Sn3SeS5 (R3)

Sn3SeS5 was derived from SnS2 (P-3m1) by replacing 16.7% of the S by Se in an ordered pattern.

The geometry is from PBE+D3(BJ) (VASP, 450 eV cutoff) under symmetry constraints. Single-point runs followed with r2SCAN+D3(BJ) (VASP) and LDA (GPAW).

Computing times, on virtual CPUs of a shared server
Method | k-points | One run
PBE+D3(BJ) (VASP) | 5×5×5 | not given
LDA (GPAW) | 5×5×5 | 3.2 min on 2 CPUs
r2SCAN+D3(BJ) (VASP) | 5×5×5 | not given
One run is the wall time to compute the 9-atom cell from scratch, at fixed geometry with those k-points, plus any analysis of its bands, orbitals and charges, which differs between methods.

The formation energy's elemental references include the S8 molecule. In PBE+D3(BJ), the conduction edge lies off the points of symmetry and was only roughly located, which at times puts the electron mass 10% or more off.

Band gap (eV): PBE+D3(BJ) gives 1.04, r2SCAN+D3(BJ) gives 1.33, LDA gives 0.87
Formation energy (eV/atom): PBE+D3(BJ) gives −0.500
Volume per atom (Å³): PBE+D3(BJ) gives 23.06
Harmonic-mean electron mass (m_e): PBE+D3(BJ) gives 0.361

In PBE+D3(BJ) the gap is indirect; the valence edge is mainly S p and Se p; the conduction edge is mainly Sn s and S p.

The measured band gap is 1.92 eV (Yu et al., 2015; the middle of 3 reports; on samples of about this composition whose sites are disordered), while PBE+D3(BJ) gives 1.04 eV. The measured lattice constant a is 3.663 Å (Yu et al., 2015; one of 2 reports; on samples of about this composition whose sites are disordered), while PBE+D3(BJ) gives 3.695 Å for the parent's cell size.

Its PBE+D3(BJ) energy of mixing from SnS2 and SnSe2 in the P-3m1 structure is +3 meV/atom.

{"space_group": "R3 (No. 146, hexagonal axes)", "abc_angstrom": [6.401, 6.401, 17.547], "angles": [90, 90, 120], "sites": [["Se", "3a", 0, 0, 0.9082], ["S", "3a", 0, 0, 0.2504], ["S", "3a", 0, 0, 0.5839], ["S", "9b", 0.0009, 0.3325, 0.0849], ["Sn", "9b", 0, 0.6632, 0.0009]]}